Relaxed structures: Ti3WNi2

Films of Ti3WNi2 were cut with (110) or (101) faces. Each has the bulk's composition, and bare surfaces. Indices refer to the conventional cell of the ordered crystal (P4/mmm). On the cubic axes of the simpler crystal in which Ni and W aren't told apart, (110) is of the type {110} and (101) is of the type {310}. The in-plane lattice was held at the bulk's, and all atoms relaxed.

Ti3WNi2 (P4/mmm), relaxed in PBEsol:
{"group": "P4/mmm", "cell": {"a": 3.088, "c": 8.796}, "sites": [["Ni", "2h", 0.5, 0.5, 0.1535], ["Ti", "1a", 0, 0, 0], ["Ti", "2g", 0, 0, 0.3272], ["W", "1d", 0.5, 0.5, 0.5]]}

Ti3WNi2 (P4/mmm), relaxed in r2SCAN+rVV10:
{"group": "P4/mmm", "cell": {"a": 3.098, "c": 8.842}, "sites": [["Ni", "2h", 0.5, 0.5, 0.1531], ["Ti", "1a", 0, 0, 0], ["Ti", "2g", 0, 0, 0.3268], ["W", "1d", 0.5, 0.5, 0.5]]}

The (110) surface of Ti3WNi2 (P4/mmm), 8.7 Å film, relaxed in r2SCAN:
24
Lattice="8.8726 0 0 0 4.3927 0 0 0 19.5532" pbc="T T F"
W 4.436 0 6.549
Ti 0 2.196 6.483
Ti 2.95 2.196 6.472
Ti 5.922 2.196 6.472
Ni 1.379 0 6.74
Ni 7.494 0 6.74
Ni 1.358 2.196 8.486
Ni 7.515 2.196 8.486
Ti 0 0 8.72
Ti 2.908 0 8.675
Ti 5.964 0 8.675
W 4.436 2.196 8.661
Ti 0 2.196 10.833
W 4.436 0 10.892
Ti 2.908 2.196 10.878
Ti 5.964 2.196 10.878
Ni 1.358 0 11.067
Ni 7.515 0 11.067
Ni 1.379 2.196 12.813
Ni 7.494 2.196 12.813
W 4.436 2.196 13.005
Ti 0 0 13.07
Ti 2.95 0 13.081
Ti 5.922 0 13.081

The (110) surface of Ti3WNi2 (P4/mmm), 8.7 Å film, relaxed in PBEsol:
24
Lattice="8.7958 0 0 0 4.367 0 0 0 19.5532" pbc="T T F"
Ti 0 2.184 6.497
Ti 2.928 2.184 6.485
Ti 5.868 2.184 6.485
W 4.398 0 6.575
Ni 1.365 0 6.752
Ni 7.431 0 6.752
Ni 1.353 2.184 8.502
Ni 7.443 2.184 8.502
Ti 0 0 8.731
Ti 2.882 0 8.688
Ti 5.913 0 8.688
W 4.398 2.184 8.668
Ti 0 2.184 10.822
W 4.398 0 10.885
Ti 2.882 2.184 10.866
Ti 5.913 2.184 10.866
Ni 1.353 0 11.052
Ni 7.443 0 11.052
Ni 1.365 2.184 12.801
Ni 7.431 2.184 12.801
W 4.398 2.184 12.978
Ti 0 0 13.057
Ti 2.928 0 13.068
Ti 5.868 0 13.068

The (110) surface of Ti3WNi2 (P4/mmm), 8.7 Å film, relaxed in r2SCAN+rVV10:
24
Lattice="8.8416 0 0 0 4.3806 0 0 0 19.5532" pbc="T T F"
Ti 0 2.19 6.481
Ti 2.938 2.19 6.471
Ti 5.904 2.19 6.471
W 4.421 0 6.554
Ni 1.375 0 6.745
Ni 7.466 0 6.745
Ni 1.354 2.19 8.489
Ni 7.487 2.19 8.489
Ti 0 0 8.726
Ti 2.894 0 8.682
Ti 5.948 0 8.682
W 4.421 2.19 8.662
Ti 0 2.19 10.828
W 4.421 0 10.891
Ti 2.894 2.19 10.871
Ti 5.948 2.19 10.871
Ni 1.354 0 11.065
Ni 7.487 0 11.065
Ni 1.375 2.19 12.808
Ni 7.466 2.19 12.808
W 4.421 2.19 12.999
Ti 0 0 13.073
Ti 2.938 0 13.082
Ti 5.904 0 13.082

The (101) surface of Ti3WNi2 (P4/mmm), 11.7 Å film, relaxed in r2SCAN:
24
Lattice="9.4005 0 0 0 3.1061 0 0 0 23.763" pbc="T T F"
Ti 5.414 0 6.688
Ni 0.663 1.553 6.821
W 3.529 1.553 7.394
Ti 8.264 0 7.529
Ti 1.681 0 8.443
Ni 6.451 1.553 8.551
Ni 9.113 1.553 9.335
Ti 4.579 0 9.481
Ti 7.366 0 10.444
W 2.66 1.553 10.399
Ni 5.556 1.553 11.35
Ti 0.681 0 11.378
Ti 3.55 0 12.385
Ni 8.075 1.553 12.413
Ti 6.265 0 13.319
W 1.571 1.553 13.364
Ti 9.052 0 14.282
Ni 4.518 1.553 14.428
Ni 7.18 1.553 15.212
Ti 2.549 0 15.32
Ti 5.367 0 16.234
W 0.702 1.553 16.369
Ni 3.567 1.553 16.942
Ti 8.217 0 17.075

The (101) surface of Ti3WNi2 (P4/mmm), 11.7 Å film, relaxed in PBEsol:
24
Lattice="9.3221 0 0 0 3.088 0 0 0 23.763" pbc="T T F"
Ti 5.378 0 6.721
Ni 0.668 1.544 6.846
W 3.5 1.544 7.432
Ti 8.192 0 7.543
Ti 1.666 0 8.471
Ni 6.398 1.544 8.568
Ni 9.041 1.544 9.346
Ti 4.544 0 9.497
W 2.637 1.544 10.409
Ti 7.307 0 10.451
Ti 0.674 0 11.38
Ni 5.505 1.544 11.361
Ti 3.521 0 12.383
Ni 8.013 1.544 12.402
Ti 6.211 0 13.312
W 1.558 1.544 13.354
Ti 8.973 0 14.266
Ni 4.476 1.544 14.417
Ni 7.119 1.544 15.196
Ti 2.529 0 15.292
Ti 5.325 0 16.22
W 0.695 1.544 16.331
Ni 3.527 1.544 16.917
Ti 8.139 0 17.042

The (101) surface of Ti3WNi2 (P4/mmm), 11.7 Å film, relaxed in r2SCAN+rVV10:
24
Lattice="9.3685 0 0 0 3.0976 0 0 0 23.763" pbc="T T F"
Ti 5.403 0 6.692
Ni 0.668 1.549 6.828
W 3.518 1.549 7.403
Ti 8.237 0 7.53
Ti 1.673 0 8.454
Ni 6.431 1.549 8.566
Ni 9.085 1.549 9.341
Ti 4.567 0 9.485
Ti 7.344 0 10.447
W 2.651 1.549 10.404
Ni 5.537 1.549 11.349
Ti 0.675 0 11.38
Ti 3.542 0 12.383
Ni 8.048 1.549 12.414
Ti 6.241 0 13.316
W 1.565 1.549 13.359
Ti 9.017 0 14.278
Ni 4.5 1.549 14.422
Ni 7.153 1.549 15.197
Ti 2.543 0 15.309
Ti 5.348 0 16.233
W 0.699 1.549 16.36
Ni 3.548 1.549 16.935
Ti 8.182 0 17.071
